Relaxed structures: BaLa2O4

In BaLa2O4, every La atom was replaced by Y or Lu. Each began in the structure of BaLa2O4, and the atoms and the lattice relaxed within its symmetry.

BaLa2O4 (Cmcm), relaxed in HSEsol:
{"group": "Cmcm", "cell": {"a": 3.591, "b": 11.909, "c": 11.666}, "sites": [["Ba", "4c", 0, 0.1133, 0.75], ["La", "8f", 0, 0.3675, 0.5729], ["O", "4a", 0, 0, 0], ["O", "4c", 0, 0.4595, 0.75], ["O", "8f", 0, 0.2625, 0.1052]]}

BaY2O4 (Cmcm), relaxed in PBEsol:
{"group": "Cmcm", "cell": {"a": 3.403, "b": 11.232, "c": 11.315}, "sites": [["Ba", "4c", 0, 0.1124, 0.75], ["O", "4a", 0, 0, 0], ["O", "4c", 0, 0.4414, 0.75], ["O", "8f", 0, 0.261, 0.1028], ["Y", "8f", 0, 0.3658, 0.5706]]}

BaY2O4 (Cmcm), relaxed in HSEsol:
{"group": "Cmcm", "cell": {"a": 3.392, "b": 11.196, "c": 11.288}, "sites": [["Ba", "4c", 0, 0.1128, 0.75], ["O", "4a", 0, 0, 0], ["O", "4c", 0, 0.441, 0.75], ["O", "8f", 0, 0.2611, 0.1023], ["Y", "8f", 0, 0.3658, 0.5708]]}

BaLu2O4 (Cmcm), relaxed in r2SCAN:
{"group": "Cmcm", "cell": {"a": 3.36, "b": 11.074, "c": 11.287}, "sites": [["Ba", "4c", 0, 0.1125, 0.75], ["Lu", "8f", 0, 0.3654, 0.5703], ["O", "4a", 0, 0, 0], ["O", "4c", 0, 0.4332, 0.75], ["O", "8f", 0, 0.2603, 0.101]]}

BaLu2O4 (Cmcm), relaxed in PBEsol:
{"group": "Cmcm", "cell": {"a": 3.338, "b": 11.014, "c": 11.207}, "sites": [["Ba", "4c", 0, 0.1125, 0.75], ["Lu", "8f", 0, 0.3657, 0.5701], ["O", "4a", 0, 0, 0], ["O", "4c", 0, 0.4347, 0.75], ["O", "8f", 0, 0.2604, 0.1018]]}

BaLu2O4 (Cmcm), relaxed in HSEsol:
{"group": "Cmcm", "cell": {"a": 3.334, "b": 11.001, "c": 11.192}, "sites": [["Ba", "4c", 0, 0.1128, 0.75], ["Lu", "8f", 0, 0.3656, 0.5703], ["O", "4a", 0, 0, 0], ["O", "4c", 0, 0.4352, 0.75], ["O", "8f", 0, 0.2607, 0.1014]]}

BaY2O4 (Cmcm), held on the lattice of BaLa2O4, relaxed in r2SCAN:
{"group": "Cmcm", "cell": {"a": 3.632, "b": 12.035, "c": 11.787}, "sites": [["Ba", "4c", 0, 0.0964, 0.75], ["O", "4a", 0, 0, 0], ["O", "4c", 0, 0.4388, 0.75], ["O", "8f", 0, 0.2555, 0.0968], ["Y", "8f", 0, 0.3602, 0.5701]]}

BaY2O4 (Cmcm), held on the lattice of BaLa2O4, relaxed in PBEsol:
{"group": "Cmcm", "cell": {"a": 3.602, "b": 11.939, "c": 11.657}, "sites": [["Ba", "4c", 0, 0.0962, 0.75], ["O", "4a", 0, 0, 0], ["O", "4c", 0, 0.4404, 0.75], ["O", "8f", 0, 0.2552, 0.0973], ["Y", "8f", 0, 0.3605, 0.5698]]}

BaY2O4 (Cmcm), held on the lattice of BaLa2O4, relaxed in HSEsol:
{"group": "Cmcm", "cell": {"a": 3.591, "b": 11.91, "c": 11.666}, "sites": [["Ba", "4c", 0, 0.0965, 0.75], ["O", "4a", 0, 0, 0], ["O", "4c", 0, 0.4398, 0.75], ["O", "8f", 0, 0.2555, 0.0967], ["Y", "8f", 0, 0.3604, 0.5699]]}
